Crystal record: CaTiNi2 (P4/mmm)

The starting structure is a calculated one from the Alexandria database (agm001115659).

How was it computed?
The geometry is from r2SCAN (our DFT code, 500 eV cutoff) under symmetry constraints. Values from PBEsol (our DFT code) follow a separate relaxation.

Computing times, on virtual CPUs of a shared AMD EPYC server
Method | k-points | One run
r2SCAN (our DFT code) | 11×11×5 | 22 s on 1 CPU
PBEsol (our DFT code) | 11×11×5 | 18 s on 1 CPU
MS-PBEl (VASP) | 11×11×5 | not given
MS2 (GPAW) | 11×11×5 | not given
HSE06 (our DFT code) | 9×9×4 | 36 s on 2 CPUs
HSE12 (our DFT code) | 9×9×4 | 39 s on 2 CPUs
RPA@r2SCAN (VASP) | n/a | not given
PBEsol+DMFT (w2dynamics) | 18×18×8 | not given
One run is the wall time to compute the 4-atom cell from scratch, at fixed geometry with those k-points, plus any analysis of its bands, orbitals and charges, which differs between methods. The RPA's time for a cell covers about twenty starts of its program, on the primitive cell and several k-meshes, which count as one run. DMFT's k-points and times are for primitive cells, which can have fewer atoms, and one run covers its bands and all the iterations of its loop.

The properties listed below are for a state with no moment on Ni. The plasma energy is the unscreened one, from the bands' slopes on the Fermi surface, which was sampled on a fine grid of its own, and not on the k-mesh. It is not the plasmon's energy, which is shifted by transitions between bands. Among metals that have been measured, Drude fits to optical data mostly come within 10% of such values for simple and noble metals. They are up to about 40% lower for transition metals and their compounds, and lower still for strongly correlated ones. The mean over directions is a root mean square. The resistivity is only the part that phonons cause in a perfect, ordered crystal, by the Boltzmann equation with harmonic phonons and no thermal expansion. In tests, half of 74 compounds measured 1.1 to 2 times r2SCAN's value, or 1.2 to 2.1 times PBEsol's, in part from their defects. A quarter measured more, carbides often several times as much, and a few about a third less than was computed. The mean over directions is the inverse of the mean conductivity, and is near a polycrystal's value.

Where are the atoms?
data_CaTiNi2
_symmetry_space_group_name_H-M 'P4/mmm'
_symmetry_Int_Tables_number 123
_cell_length_a 3.091
_cell_length_b 3.091
_cell_length_c 6.811
_cell_angle_alpha 90
_cell_angle_beta 90
_cell_angle_gamma 90
loop_
_atom_site_label
_atom_site_fract_x
_atom_site_fract_y
_atom_site_fract_z
Ca1 0 0 0
Ti1 0 0 0.5
Ni1 0.5 0.5 0.314

What does the calculation predict?
Property | r2SCAN | PBEsol
Formation energy (eV/atom) | −0.208 | −0.240
Volume per atom (Å³) | 16.27 | 15.90
Resistivity from phonons at 300 K (mean over directions), in μΩ cm | 19.6 | 18.9
Drude plasma energy (mean over directions), in eV | 4.19 | 4.12

It has no band gap in r2SCAN, and the states at the Fermi level are mainly Ti d and Ni d. It has none in HSE06 or HSE12 either. Dynamical mean-field theory (PBEsol+DMFT in w2dynamics; U = 8.5 eV and J = 0.93 eV on Ni d; U = 3.7 eV and J = 0.57 eV on Ti d) describes the paramagnet at 600 K. Such results depend on U and J. The paramagnet is a Fermi liquid. It has a mass enhancement of 1.2 and no large unscreened d moment.

What is known of its stability?
At 0 K, r2SCAN finds no imaginary vibration in a supercell of 128 atoms. The RPA's numerical error is about 5 meV per atom in a crystal with a clear gap and 15 in one without, or at times three times that, so it doesn't resolve smaller differences. Its formation energies count from magnetic elements whose own energies can be 0.1 to 0.2 eV per atom off. In RPA@r2SCAN (VASP), at the r2SCAN geometry, this crystal's formation energy from the elements is −0.157 eV/atom.